MnFeV4O12 (C2)

The starting structure is Materials Project mp-1176412.

Method
VASP relaxed the atoms and the lattice in PBE+U, with PBE PAW potentials (O, V_pv, Mn_pv, Fe_pv), a 520 eV cutoff, Gaussian smearing of 0.05 eV, U = 3.25 eV on V d, U = 3.9 eV on Mn d, U = 5.3 eV on Fe d and 4×4×4 k-points along the computed cell's own vectors. r2SCAN was run once at that geometry, with no U, from the same starting spins. The spins are collinear and spin–orbit coupling is left out, so no moment has an orbital part. An atom's moment is the part within a sphere round it, so the atoms' moments needn't add up to the cell's. In a test, such moments on V to Ni lay typically 0.2 to 0.4 μB from measured ordered moments. In a test, a search of spin orders like the one below ended with antiparallel spins for three in four known antiferromagnets, and with parallel ones for seven in eight ferromagnets.

Computing times, on virtual CPUs of a shared Intel Xeon server
Method | k-points | Work | Runs | Total CPU time
PBE+U (VASP) | 4×4×4 | 1 cell of 18 atoms, relaxed | 4 | 3.6 h
r2SCAN (VASP) | 4×4×4 | 1 cell of 18 atoms, fixed geometry | 1 | 74 min
A total includes any relaxation, mostly from another method's geometry, and further runs for band edges, spin states, other properties or references, whose cells and meshes can differ.

The PBE+U formation energy is against the pure elements, each relaxed by the same method but with no U on V, Mn or Fe. It includes the fitted corrections of Wang et al. (2021) that the Materials Project uses: −0.687 eV for each O, −1.700 eV for each V, −1.668 eV for each Mn and −2.256 eV for each Fe. In a test on known compounds, such values lay typically 0.05 eV per atom from measured enthalpies, and over 0.18 in one case of ten. It doesn't show whether the crystal is stable against other compounds.

Structure
The crystal is monoclinic (C2). Its 18-atom cell in extended XYZ format, in Å:
18
Lattice="5.1462 -4.6288 0.0117 5.1462 4.6288 0.0117 -2.1131 0 5.5644" pbc="T T T"
O -0.654 0.683 4.972
O 3.573 2.413 0.147
O 0.415 -0.702 2.163
O 2.011 -0.067 4.457
O 4.606 2.413 5.441
O 3.083 0.073 1.675
O 6.169 -0.067 1.131
O 2.514 -2.402 2.923
O 5.096 0.073 3.913
O 8.834 0.683 0.616
O 5.665 -2.402 2.665
O 7.765 -0.702 3.425
V 3.056 0.818 0.039
V 2 -0.809 2.814
V 5.124 0.818 5.549
V 6.18 -0.809 2.774
Mn 4.09 -3.814 2.794
Fe 5.146 3.798 0.012

Spin moments in μB, in the same order of atoms:
PBE+U: −0.01 0.00 −0.01 −0.01 0.00 −0.01 −0.01 −0.02 −0.01 −0.01 −0.02 −0.01 0.12 0.15 0.12 0.15 4.56 3.74
r2SCAN: 0.02 0.04 0.01 0.00 0.04 0.00 0.00 −0.01 0.00 0.02 −0.01 0.01 0.08 0.14 0.08 0.14 4.44 3.71

Results
Property | Method and value
Net spin moment of the 18-atom cell | PBE+U gives 9.00 μB, r2SCAN gives 9.00 μB
Formation energy | PBE+U gives −2.265 eV/atom
Volume | PBE+U gives 14.74 Å³ per atom

In PBE+U the state given has parallel spins, and a gap at the computed k-points. Its spins started with sizes of 3 μB on V, 5 μB on Mn and 5 μB on Fe. The crystal was first relaxed from a start with parallel spins, and one other pattern of signs was then tried at that geometry. The first state is the one given. The other had antiparallel spins that don't cancel, with a net moment of 1.00 μB for this cell, and lay 24 meV per atom of Fe or Mn above it. An order that wasn't tried may lie lower. The relaxation kept the symmetry of the atoms and their starting spins. Any distortions of under 0.02 Å were then averaged out.